Relaxed structures: SiGe

One point defect at a time was put into SiGe: Si vacancy (next to 2 Ge and 2 Si); Si vacancy (next to 3 Ge and 1 Si); Ge-on-Si antisite (next to 3 Ge and 1 Si). The perfect cell has 24 atoms. Its lattice was held, and the atoms relaxed.

SiGe (Pmc21), relaxed in PBE (VASP):
{"group": "Pmc2_1", "cell": {"a": 3.96, "b": 5.591, "c": 11.89}, "sites": [["Ge", "2a", 0, 0.1186, 0.3313], ["Ge", "2a", 0, 0.1318, 0.0036], ["Ge", "2b", 0.5, 0.3808, 0.3322], ["Si", "2a", 0, 0.1312, 0.6654], ["Si", "2b", 0.5, 0.369, 0.6644], ["Si", "2b", 0.5, 0.381, 0.0032]]}

A neutral Si vacancy (next to 2 Ge and 2 Si) in SiGe (Pmc21), 24-atom cell, spin-polarized, relaxed in PBE (VASP):
23
Lattice="-3.96 5.5911 0 -3.96 -5.5911 0 3.96 0 11.8898" pbc="T T T"
Si -5.96 2.097 0.003
Si -1.96 2.097 0.003
Ge -3.96 -4.911 0.116
Si -3.96 -0.79 1.793
Si -1.972 -2.154 1.98
Si -1.988 3.437 1.98
Si 0 -0.795 2.074
Ge -3.96 0.558 3.889
Ge -1.986 -3.523 4.025
Ge -1.974 2.068 4.025
Ge 0 0.539 4.145
Ge -3.96 -0.798 6.033
Si -2.001 -2.252 6.119
Si -1.959 3.339 6.119
Ge 0 -0.826 6.328
Si -3.96 0.674 7.998
Si -1.951 -3.576 8.103
Si -2.009 2.015 8.103
Ge 0 0.582 8.583
Ge -1.736 -1.998 9.964
Ge 1.736 -1.998 9.964
Ge -3.96 -0.775 9.961
Ge 0 0.666 11.565

A neutral Si vacancy (next to 3 Ge and 1 Si) in SiGe (Pmc21), 24-atom cell, spin-polarized, relaxed in PBE (VASP):
23
Lattice="-3.96 5.5911 0 -3.96 -5.5911 0 3.96 0 11.8898" pbc="T T T"
Ge -3.967 -4.845 0.045
Ge -3.953 0.746 0.045
Si -5.94 2.163 0.142
Si -1.98 3.529 1.922
Si -3.962 -0.715 2.011
Si 0.002 -0.715 2.011
Si -1.98 -2.083 2.175
Ge -1.98 2.108 3.949
Ge -3.953 0.619 4.051
Ge -0.007 0.619 4.051
Ge -1.98 -3.426 4.406
Ge -3.796 -0.921 6.022
Ge -0.164 -0.921 6.022
Si -1.98 3.475 5.982
Si -1.98 -3.403 7.454
Si -3.986 0.757 7.798
Si 0.026 0.757 7.798
Si -1.98 2.047 7.886
Ge -1.98 -2.095 9.65
Ge -3.99 -0.601 9.825
Ge 0.03 -0.601 9.825
Ge -1.98 3.454 9.92
Si 1.98 2.184 11.814

A neutral Ge-on-Si antisite (next to 3 Ge and 1 Si) in SiGe (Pmc21), 24-atom cell, relaxed in PBE (VASP):
24
Lattice="-3.96 5.5911 0 -3.96 -5.5911 0 3.96 0 11.8898" pbc="T T T"
Ge -3.96 -4.856 0.043
Ge -3.96 0.735 0.043
Si -5.94 2.126 0.024
Si -1.98 2.125 0.052
Si -1.98 -2.062 1.93
Si -3.959 -0.738 1.961
Si -0.001 -0.738 1.961
Si -1.98 3.527 1.96
Ge -1.98 -3.476 3.901
Ge -3.959 0.665 3.927
Ge -0.001 0.665 3.927
Ge -1.98 2.131 3.953
Ge -1.98 -2.13 5.983
Ge -3.992 -0.708 5.987
Ge 0.032 -0.708 5.987
Si -1.98 3.462 5.984
Si -1.98 -3.543 7.945
Si -3.96 0.734 7.924
Si 0 0.734 7.924
Si -1.98 2.064 7.898
Ge -1.98 -2.131 9.917
Ge -3.958 -0.67 9.889
Ge -0.002 -0.67 9.889
Ge -1.98 3.461 9.889
